Relaxed structures: Sn3ZnO4

Sheets with different numbers of (001) layers were taken from layered Sn3ZnO4, stacked as in the bulk. Indices refer to the conventional cell of the ordered crystal (Pmm2). Each sheet stands free in vacuum, and its atoms and in-plane lattice relaxed.

A sheet of Sn3ZnO4 (Pmm2), 1 layer, relaxed in PBE+D3(BJ) (VASP):
8
Lattice="7.3297 0 0 0 4.057 0 0 0 15.3234" pbc="T T F"
Sn 1.927 0 6.498
Sn 5.403 0 6.498
O 0 0 7.64
O 1.914 2.029 7.553
O 5.415 2.029 7.553
O 3.665 0 7.874
Zn 0 2.029 8.032
Sn 3.665 2.029 8.903

A sheet of Sn3ZnO4 (Pmm2), 2 layers, relaxed in PBE+D3(BJ) (VASP):
16
Lattice="7.6761 0 0 0 3.8815 0 0 0 20.0078" pbc="T T F"
Sn 1.984 0 6.442
Sn 5.692 0 6.442
O 0 0 7.495
O 1.962 1.941 7.601
O 5.714 1.941 7.601
O 3.838 0 7.692
Zn 0 1.941 8.069
Sn 3.838 1.941 8.811
Sn 1.984 0 11.229
Sn 5.692 0 11.229
O 0 0 12.343
O 3.838 0 12.449
O 1.967 1.941 12.381
O 5.709 1.941 12.381
Zn 0 1.941 12.817
Sn 3.838 1.941 13.597
